Relaxed structures: PbI2

Sheets with different numbers of (0001) layers were taken from layered PbI2, stacked as in the bulk. Each sheet stands free in vacuum, and its atoms and in-plane lattice relaxed.

A sheet of PbI2 (P63mc), 4 layers, relaxed in PBE+D3(BJ) (VASP):
12
Lattice="4.5564 0 0 -2.2782 3.9459 0 0 0 37.6997" pbc="T T F"
I 0 2.631 6.462
Pb 2.278 1.315 8.363
I 0 0 10.256
I 2.278 1.315 13.479
Pb 0 2.631 15.369
I 0 0 17.259
I 2.278 1.315 20.441
Pb 0 2.631 22.331
I 0 0 24.221
I 0 2.631 27.443
Pb 2.278 1.315 29.336
I 0 0 31.238
